Zr2Mo2C3Si (Imm2)

Zr2Mo2C3Si was modelled from Zr2Ta2C3Si (Imm2; itself made from TaC by substitution) by replacing Ta by Mo.

Structure relaxed by r2SCAN in our DFT code. Also run on that structure: the hybrid HSE06 (our DFT code). Relaxed separately: PBEsol (our DFT code) and the machine-learned potential PET-MAD-S 1.6.

Computing times, on virtual CPUs of a shared Intel Xeon server
Method | k-points | One run
r2SCAN (our DFT code) | 10×10×10 | 2.5 min on 2 CPUs
r2SCAN (GPAW) | 10×10×10 | not given
PBEsol (our DFT code) | 10×10×10 | 3 min on 1 CPU
r2SCAN+SOC (our DFT code) | 10×10×10 | 6.2 min on 2 CPUs
HSE06 (our DFT code) | 8×8×8 | 2.9 min on 6 CPUs
PET-MAD-S 1.6 | n/a | under 1 s on 1 CPU
One run is the wall time to compute the 8-atom cell from scratch, at fixed geometry with those k-points, plus any analysis of its bands, orbitals and charges, which differs between methods.

A machine-learned potential finds that this structure, once disturbed, distorts and gains at least 93 meV per atom. The formation energy's elemental references include diamond-cubic C. HSE06 tends to make a metal's bands too wide and its moments too large, so a GGA is often nearer to measurement. The density of states is a broadened average over interpolated bands, and can be 20% or more from the value at the Fermi level itself.

data_Zr2Mo2C3Si
_symmetry_space_group_name_H-M 'Imm2'
_symmetry_Int_Tables_number 44
_cell_length_a 4.621
_cell_length_b 4.708
_cell_length_c 9.699
_cell_angle_alpha 90
_cell_angle_beta 90
_cell_angle_gamma 90
loop_
_atom_site_label
_atom_site_fract_x
_atom_site_fract_y
_atom_site_fract_z
C1 0 0.5 0.0051
C2 0 0 0.244
C3 0.5 0 0.0103
Si1 0 0 0.7711
Zr1 0 0 0.4824
Zr2 0.5 0 0.2432
Mo1 0 0 0.0261
Mo2 0 0.5 0.2178

Property | Method and value
Formation energy (eV/atom) | r2SCAN gives −0.149, PBEsol gives −0.126, PET-MAD-S 1.6 gives −0.162
Volume per atom (Å³) | r2SCAN gives 13.19, PBEsol gives 12.81, PET-MAD-S 1.6 gives 13.17
Density of states at E_F (states/eV per atom) | r2SCAN gives 0.52, HSE06 gives 0.42, PBEsol gives 0.52
Highest phonon at Γ (cm⁻¹) | PBEsol gives 608, PET-MAD-S 1.6 gives 625

It has no band gap in r2SCAN. It has none in HSE06 either.

At 0 K, PBEsol finds it unstable against strain.